Hexagonal NaICl2 from first principles

The starting structure is a calculated one from the Alexandria database (agm003618510).

HSE06: hybrid DFT (our DFT code), gave the structure
r2SCAN: meta-GGA DFT (our DFT code), relaxed for itself
PET-MAD-S 1.6: machine-learned potential, relaxed for itself
r2SCAN+rVV10: meta-GGA DFT (VASP), at the HSE06 geometry

Computing times, on virtual CPUs of a shared AMD EPYC server
Method | k-points | One run
HSE06 (our DFT code) | 7×7×2 | 36 s on 4 CPUs
HSE06 (VASP) | 4×4×1 | not given
r2SCAN (our DFT code) | 7×7×2 | 35 s on 1 CPU
r2SCAN+rVV10 (VASP) | 7×7×2 | not given
MS0 (VASP) | 7×7×2 | not given
HSEsol (our DFT code) | 4×4×1 | 39 s on 1 CPU
PET-MAD-S 1.6 | n/a | under 1 s on 1 CPU
One run is the wall time to compute the 8-atom cell from scratch, at fixed geometry with those k-points, plus any analysis of its bands, orbitals and charges, which differs between methods. Semilocal runs correct the energies, forces and stresses of HSE06 (VASP) and HSEsol (our DFT code) for a coarse k-mesh, and a single run's time leaves them out.

Spin-orbit coupling is left out of the properties listed below, though the crystal holds I. The formation energy's elemental references include the I2 molecule.

The crystal is hexagonal, P63/mmc (No. 194), with a = 4.443 Å, c = 15.505 Å. Its sites are Na 2a (0, 0, 0); Cl 4f (1/3, 2/3, 0.0851); I 2c (1/3, 2/3, 1/4). Na has 6 Cl at 2.88 Å.

At 0 K, PBEsol in our DFT code finds almost no stiffness against one strain.

Band gap (eV): HSE06 gives 2.58, r2SCAN gives 1.58, r2SCAN+rVV10 gives 1.76
Formation energy (eV/atom): HSE06 gives −1.072, r2SCAN gives −1.186, PET-MAD-S 1.6 gives −1.191
Volume per atom (Å³): HSE06 gives 33.13, r2SCAN gives 32.09, PET-MAD-S 1.6 gives 31.88
Harmonic-mean electron mass (m_e): r2SCAN gives 0.605
Harmonic-mean hole mass (m_e): r2SCAN gives 1.24
Highest TO phonon at Γ (cm⁻¹): PET-MAD-S 1.6 gives 281

In HSE06 the gap is direct; the valence edge is mainly I p; the conduction edge is mainly I p and Cl p.